Relaxed structures: LaYSc2O6

In LaYSc2O6, every La atom was replaced by Er or Lu. Each began in the structure of LaYSc2O6, and the atoms and the lattice relaxed within its symmetry.

YLuSc2O6 (P-6m2), held on the lattice of LaYSc2O6, relaxed in PBE (VASP):
{"group": "P-6m2", "cell": {"a": 3.676, "c": 24.807}, "sites": [["Lu", "2g", 0, 0, 0.1237], ["O", "1a", 0, 0, 0], ["O", "1b", 0, 0, 0.5], ["O", "2g", 0, 0, 0.2466], ["O", "2h", "1/3", "2/3", 0.0846], ["O", "2h", "1/3", "2/3", 0.4151], ["O", "2i", "2/3", "1/3", 0.1627], ["O", "2i", "2/3", "1/3", 0.3322], ["Sc", "1c", "1/3", "2/3", 0], ["Sc", "1d", "1/3", "2/3", 0.5], ["Sc", "2i", "2/3", "1/3", 0.2471], ["Y", "2g", 0, 0, 0.3737]]}
